Relaxed structures: Ba2TiSnO6

In Ba2TiSnO6, every Ba atom was replaced by Ca, Sr or Pb. Each began in the structure of Ba2TiSnO6, and the atoms and the lattice relaxed within its symmetry.

Sr2TiSnO6 (P4/mmm), held on the lattice of Ba2TiSnO6, relaxed in PBEsol:
{"group": "P4/mmm", "cell": {"a": 4.054, "c": 8.07}, "sites": [["O", "2e", 0, 0.5, 0.5], ["O", "2f", 0, 0.5, 0], ["O", "2g", 0, 0, 0.2597], ["Sn", "1a", 0, 0, 0], ["Sr", "2h", 0.5, 0.5, 0.2614], ["Ti", "1b", 0, 0, 0.5]]}
